Relaxed structures: InGa2AlSb4

In InGa2AlSb4, a fraction x of the Sb atoms was replaced by As. Every composition used one cell of 8 atoms with 4 of these sites, and the atoms and the lattice relaxed.

InGa2AlAs4 (Cm), relaxed in PBE:
{"group": "Cm", "cell": {"a": 13.72, "b": 4.137, "c": 7.163, "beta": 100.01}, "sites": [["Al", "2a", 0.0005, 0.5, 0.5003], ["As", "2a", 0.0631, 0, 0.6718], ["As", "2a", 0.0688, 0.5, 0.2057], ["As", "2a", 0.3026, 0.5, 0.934], ["As", "2a", 0.3158, 0, 0.4389], ["Ga", "2a", 0.2474, 0, 0.7447], ["Ga", "2a", 0.2523, 0.5, 0.2552], ["In", "2a", 0.4995, 0.5, 0.9993]]}
